Relaxed structures: C46H26Br6N8O12

Hydrostatic pressure was applied to C46H26Br6N8O12. The atoms and the lattice relaxed at each pressure.

C46H26Br6N8O12 (P-1), at 1.5 GPa, relaxed in rVV10:
{"group": "P-1", "cell": {"a": 9.564, "b": 9.879, "c": 11.885, "alpha": 112.85, "beta": 90.81, "gamma": 97.17}, "sites": [["Br", "2i", 0.0216, 0.3289, 0.9779], ["Br", "2i", 0.3238, 0.9227, 0.8505], ["Br", "2i", 0.3704, 0.2481, 0.8466], ["C", "2i", 0.0055, 0.988, 0.1169], ["C", "2i", 0.0074, 0.1397, 0.9872], ["C", "2i", 0.0106, 0.1385, 0.108], ["C", "2i", 0.0128, 0.6541, 0.3194], ["C", "2i", 0.0351, 0.6834, 0.5295], ["C", "2i", 0.0625, 0.6079, 0.4075], ["C", "2i", 0.0718, 0.233, 0.6455], ["C", "2i", 0.1072, 0.1737, 0.5236], ["C", "2i", 0.216, 0.0736, 0.4852], ["C", "2i", 0.3046, 0.0675, 0.3886], ["C", "2i", 0.317, 0.8847, 0.5064], ["C", "2i", 0.3221, 0.7059, 0.9558], ["C", "2i", 0.3239, 0.1807, 0.3347], ["C", "2i", 0.3242, 0.7299, 0.8505], ["C", "2i", 0.3273, 0.5547, 0.9597], ["C", "2i", 0.3296, 0.144, 0.2092], ["C", "2i", 0.3314, 0.608, 0.7353], ["C", "2i", 0.3376, 0.2554, 0.164], ["C", "2i", 0.344, 0.4372, 0.8484], ["C", "2i", 0.344, 0.4035, 0.2441], ["C", "2i", 0.3494, 0.4364, 0.3685], ["C", "2i", 0.3536, 0.456, 0.738], ["C", "2i", 0.384, 0.861, 0.3974], ["H", "2i", 0.029, 0.0922, 0.3007], ["H", "2i", 0.0377, 0.6007, 0.2244], ["H", "2i", 0.0815, 0.6606, 0.6032], ["H", "2i", 0.1149, 0.1943, 0.7109], ["H", "2i", 0.1225, 0.5153, 0.3819], ["H", "2i", 0.3214, 0.7621, 0.1243], ["H", "2i", 0.3232, 0.0284, 0.1481], ["H", "2i", 0.3319, 0.82, 0.5611], ["H", "2i", 0.3367, 0.227, 0.0658], ["H", "2i", 0.3467, 0.4904, 0.2093], ["H", "2i", 0.3479, 0.3573, 0.5069], ["H", "2i", 0.3627, 0.5478, 0.4389], ["H", "2i", 0.4467, 0.7706, 0.3582], ["N", "2i", 0.0487, 0.2104, 0.4368], ["N", "2i", 0.2294, 0.9861, 0.5465], ["N", "2i", 0.3386, 0.3269, 0.4102], ["N", "2i", 0.3807, 0.9545, 0.3411], ["O", "2i", 0.0152, 0.9868, 0.2266], ["O", "2i", 0.0176, 0.2507, 0.204], ["O", "2i", 0.318, 0.8119, 0.0654], ["O", "2i", 0.3205, 0.5528, 0.0643], ["O", "2i", 0.3268, 0.618, 0.6347], ["O", "2i", 0.3809, 0.3575, 0.6383]]}

C46H26Br6N8O12 (P-1), at 1.5 GPa, relaxed in r2SCAN+D3(BJ):
{"group": "P-1", "cell": {"a": 9.567, "b": 9.841, "c": 11.847, "alpha": 112.96, "beta": 91.07, "gamma": 97.23}, "sites": [["Br", "2i", 0.0199, 0.3267, 0.9773], ["Br", "2i", 0.3237, 0.9196, 0.8499], ["Br", "2i", 0.369, 0.2484, 0.8455], ["C", "2i", 0.0062, 0.9883, 0.1168], ["C", "2i", 0.007, 0.1395, 0.9871], ["C", "2i", 0.0111, 0.1385, 0.1076], ["C", "2i", 0.0121, 0.6545, 0.3226], ["C", "2i", 0.0353, 0.6854, 0.5324], ["C", "2i", 0.0629, 0.61, 0.411], ["C", "2i", 0.0725, 0.2335, 0.6431], ["C", "2i", 0.1072, 0.1743, 0.5215], ["C", "2i", 0.2153, 0.0744, 0.4836], ["C", "2i", 0.3036, 0.069, 0.3881], ["C", "2i", 0.3156, 0.8862, 0.5044], ["C", "2i", 0.3228, 0.1825, 0.3348], ["C", "2i", 0.3238, 0.7049, 0.9547], ["C", "2i", 0.3248, 0.7287, 0.8497], ["C", "2i", 0.3281, 0.1456, 0.2097], ["C", "2i", 0.3289, 0.5537, 0.9583], ["C", "2i", 0.3324, 0.6067, 0.7348], ["C", "2i", 0.3372, 0.2571, 0.1651], ["C", "2i", 0.3446, 0.4358, 0.8471], ["C", "2i", 0.3454, 0.4051, 0.2456], ["C", "2i", 0.3509, 0.4374, 0.3697], ["C", "2i", 0.3536, 0.4546, 0.737], ["C", "2i", 0.3832, 0.8639, 0.3967], ["H", "2i", 0.0304, 0.0932, 0.2997], ["H", "2i", 0.0365, 0.6007, 0.2279], ["H", "2i", 0.0818, 0.6635, 0.6063], ["H", "2i", 0.1162, 0.196, 0.7085], ["H", "2i", 0.1237, 0.5188, 0.3862], ["H", "2i", 0.3208, 0.03, 0.1487], ["H", "2i", 0.3232, 0.7594, 0.1214], ["H", "2i", 0.3302, 0.8213, 0.5586], ["H", "2i", 0.336, 0.229, 0.0672], ["H", "2i", 0.3474, 0.3577, 0.507], ["H", "2i", 0.3497, 0.4924, 0.2117], ["H", "2i", 0.3651, 0.5487, 0.4401], ["H", "2i", 0.4462, 0.7745, 0.3578], ["N", "2i", 0.0489, 0.2101, 0.4348], ["N", "2i", 0.2284, 0.9867, 0.544], ["N", "2i", 0.3383, 0.3281, 0.4107], ["N", "2i", 0.3796, 0.9574, 0.3412], ["O", "2i", 0.016, 0.9882, 0.2259], ["O", "2i", 0.0189, 0.2499, 0.2033], ["O", "2i", 0.32, 0.8097, 0.0638], ["O", "2i", 0.3226, 0.5523, 0.0621], ["O", "2i", 0.3282, 0.6162, 0.6349], ["O", "2i", 0.3798, 0.3571, 0.6376]]}

C46H26Br6N8O12 (P-1), at 1.5 GPa, relaxed in HSE06+D3(BJ):
{"group": "P-1", "cell": {"a": 9.68, "b": 9.836, "c": 11.794, "alpha": 112.73, "beta": 90.21, "gamma": 96.76}, "sites": [["Br", "2i", 0.0217, 0.3263, 0.9786], ["Br", "2i", 0.3223, 0.9191, 0.8485], ["Br", "2i", 0.3714, 0.2509, 0.8454], ["C", "2i", 0.0065, 0.987, 0.1167], ["C", "2i", 0.0077, 0.1395, 0.9867], ["C", "2i", 0.0105, 0.6538, 0.3197], ["C", "2i", 0.0116, 0.1366, 0.1074], ["C", "2i", 0.033, 0.6853, 0.5297], ["C", "2i", 0.0619, 0.6103, 0.4081], ["C", "2i", 0.075, 0.2355, 0.6455], ["C", "2i", 0.1091, 0.1757, 0.5234], ["C", "2i", 0.2158, 0.0739, 0.4845], ["C", "2i", 0.3044, 0.068, 0.3888], ["C", "2i", 0.3138, 0.8855, 0.5057], ["C", "2i", 0.3224, 0.7054, 0.9541], ["C", "2i", 0.3224, 0.1805, 0.334], ["C", "2i", 0.3247, 0.7301, 0.8494], ["C", "2i", 0.3278, 0.1431, 0.2086], ["C", "2i", 0.3281, 0.5542, 0.9575], ["C", "2i", 0.3325, 0.6078, 0.7341], ["C", "2i", 0.3375, 0.2539, 0.1633], ["C", "2i", 0.3448, 0.4014, 0.2429], ["C", "2i", 0.3456, 0.4368, 0.8464], ["C", "2i", 0.349, 0.4336, 0.3671], ["C", "2i", 0.355, 0.4563, 0.7361], ["C", "2i", 0.3852, 0.8651, 0.3994], ["H", "2i", 0.0305, 0.0894, 0.2971], ["H", "2i", 0.0353, 0.6002, 0.2246], ["H", "2i", 0.0787, 0.6628, 0.6033], ["H", "2i", 0.119, 0.1984, 0.7109], ["H", "2i", 0.124, 0.5201, 0.383], ["H", "2i", 0.3194, 0.7558, 0.1198], ["H", "2i", 0.3212, 0.0277, 0.1481], ["H", "2i", 0.3259, 0.8191, 0.5592], ["H", "2i", 0.3374, 0.2258, 0.0651], ["H", "2i", 0.3465, 0.3548, 0.505], ["H", "2i", 0.3492, 0.4881, 0.2079], ["H", "2i", 0.3621, 0.5445, 0.4372], ["H", "2i", 0.4503, 0.7772, 0.362], ["N", "2i", 0.0512, 0.2106, 0.437], ["N", "2i", 0.2269, 0.9857, 0.5446], ["N", "2i", 0.3373, 0.325, 0.4088], ["N", "2i", 0.3822, 0.9583, 0.3435], ["O", "2i", 0.0164, 0.9867, 0.2258], ["O", "2i", 0.0187, 0.2465, 0.2023], ["O", "2i", 0.3169, 0.808, 0.0634], ["O", "2i", 0.3208, 0.5528, 0.0612], ["O", "2i", 0.3273, 0.6177, 0.6347], ["O", "2i", 0.3817, 0.3599, 0.6366]]}

C46H26Br6N8O12 (P-1), at 3 GPa, relaxed in HSE06+D3(BJ):
{"group": "P-1", "cell": {"a": 9.328, "b": 9.745, "c": 11.699, "alpha": 113.12, "beta": 90.49, "gamma": 97.58}, "sites": [["Br", "2i", 0.019, 0.329, 0.9795], ["Br", "2i", 0.3318, 0.9267, 0.8541], ["Br", "2i", 0.3648, 0.2493, 0.8462], ["C", "2i", 0.0032, 0.9874, 0.1176], ["C", "2i", 0.0069, 0.1408, 0.9874], ["C", "2i", 0.0071, 0.1385, 0.109], ["C", "2i", 0.0151, 0.6514, 0.3156], ["C", "2i", 0.0364, 0.6798, 0.5266], ["C", "2i", 0.0639, 0.6038, 0.4035], ["C", "2i", 0.0691, 0.2342, 0.6481], ["C", "2i", 0.1049, 0.1754, 0.5252], ["C", "2i", 0.2146, 0.0735, 0.4854], ["C", "2i", 0.3037, 0.0671, 0.3876], ["C", "2i", 0.3166, 0.8845, 0.5058], ["C", "2i", 0.3223, 0.1816, 0.3335], ["C", "2i", 0.3252, 0.7104, 0.959], ["C", "2i", 0.326, 0.1452, 0.2072], ["C", "2i", 0.3272, 0.5575, 0.9621], ["C", "2i", 0.3279, 0.7349, 0.8536], ["C", "2i", 0.3327, 0.6108, 0.7369], ["C", "2i", 0.3346, 0.2582, 0.1633], ["C", "2i", 0.3422, 0.4381, 0.8494], ["C", "2i", 0.3429, 0.407, 0.2452], ["C", "2i", 0.3498, 0.4385, 0.3702], ["C", "2i", 0.3528, 0.4576, 0.7386], ["C", "2i", 0.3857, 0.8615, 0.3964], ["H", "2i", 0.0243, 0.0922, 0.3012], ["H", "2i", 0.0404, 0.5976, 0.2196], ["H", "2i", 0.0827, 0.6561, 0.6004], ["H", "2i", 0.112, 0.1942, 0.713], ["H", "2i", 0.123, 0.5096, 0.3767], ["H", "2i", 0.3181, 0.0287, 0.1447], ["H", "2i", 0.3251, 0.7653, 0.1277], ["H", "2i", 0.3314, 0.8192, 0.5605], ["H", "2i", 0.3325, 0.2306, 0.0643], ["H", "2i", 0.3461, 0.4955, 0.2116], ["H", "2i", 0.3482, 0.3572, 0.5078], ["H", "2i", 0.3641, 0.5505, 0.4422], ["H", "2i", 0.4507, 0.7717, 0.3572], ["N", "2i", 0.0469, 0.2129, 0.4389], ["N", "2i", 0.2283, 0.986, 0.5466], ["N", "2i", 0.3389, 0.3278, 0.4106], ["N", "2i", 0.3816, 0.955, 0.3402], ["O", "2i", 0.0102, 0.9872, 0.2275], ["O", "2i", 0.0105, 0.2499, 0.205], ["O", "2i", 0.3195, 0.5564, 0.0665], ["O", "2i", 0.3227, 0.8155, 0.0694], ["O", "2i", 0.3275, 0.6202, 0.6365], ["O", "2i", 0.3798, 0.3595, 0.6383]]}
